Relaxed structures: UPd5Al2

In UPd5Al2, every Pd atom was replaced by Ni, Rh or Pt. Each began in the structure of UPd5Al2, and the atoms and the lattice relaxed within its symmetry.

UPd5Al2 (I4/mmm), spin-polarized, relaxed in LDA (our DFT code):
{"group": "I4/mmm", "cell": {"a": 4.087, "c": 14.571}, "sites": [["Al", "4e", 0, 0, 0.2535], ["Pd", "2b", 0, 0, 0.5], ["Pd", "8g", 0, 0.5, 0.1421], ["U", "2a", 0, 0, 0]]}

UPd5Al2 (I4/mmm), spin-polarized, relaxed in r2SCAN (VASP):
{"group": "I4/mmm", "cell": {"a": 4.159, "c": 14.898}, "sites": [["Al", "4e", 0, 0, 0.2537], ["Pd", "2b", 0, 0, 0.5], ["Pd", "8g", 0, 0.5, 0.1456], ["U", "2a", 0, 0, 0]]}

UNi5Al2 (I4/mmm), spin-polarized, relaxed in LDA (our DFT code):
{"group": "I4/mmm", "cell": {"a": 3.798, "c": 13.653}, "sites": [["Al", "4e", 0, 0, 0.2528], ["Ni", "2b", 0, 0, 0.5], ["Ni", "8g", 0, 0.5, 0.1327], ["U", "2a", 0, 0, 0]]}

UNi5Al2 (I4/mmm), spin-polarized, relaxed in r2SCAN (VASP) (doubtful):
{"group": "I4/mmm", "cell": {"a": 3.911, "c": 13.553}, "sites": [["Al", "4e", 0, 0, 0.2535], ["Ni", "2b", 0, 0, 0.5], ["Ni", "8g", 0, 0.5, 0.1392], ["U", "2a", 0, 0, 0]]}

URh5Al2 (I4/mmm), relaxed in LDA (our DFT code):
{"group": "I4/mmm", "cell": {"a": 4.036, "c": 13.851}, "sites": [["Al", "4e", 0, 0, 0.2519], ["Rh", "2b", 0, 0, 0.5], ["Rh", "8g", 0, 0.5, 0.1388], ["U", "2a", 0, 0, 0]]}

URh5Al2 (I4/mmm), relaxed in r2SCAN (VASP):
{"group": "I4/mmm", "cell": {"a": 4.084, "c": 14.014}, "sites": [["Al", "4e", 0, 0, 0.2521], ["Rh", "2b", 0, 0, 0.5], ["Rh", "8g", 0, 0.5, 0.1393], ["U", "2a", 0, 0, 0]]}

UPt5Al2 (I4/mmm), spin-polarized, relaxed in LDA (our DFT code):
{"group": "I4/mmm", "cell": {"a": 4.023, "c": 15.329}, "sites": [["Al", "4e", 0, 0, 0.2531], ["Pt", "2b", 0, 0, 0.5], ["Pt", "8g", 0, 0.5, 0.1415], ["U", "2a", 0, 0, 0]]}

UPt5Al2 (I4/mmm), spin-polarized, relaxed in r2SCAN (VASP):
{"group": "I4/mmm", "cell": {"a": 4.126, "c": 15.261}, "sites": [["Al", "4e", 0, 0, 0.2528], ["Pt", "2b", 0, 0, 0.5], ["Pt", "8g", 0, 0.5, 0.1459], ["U", "2a", 0, 0, 0]]}
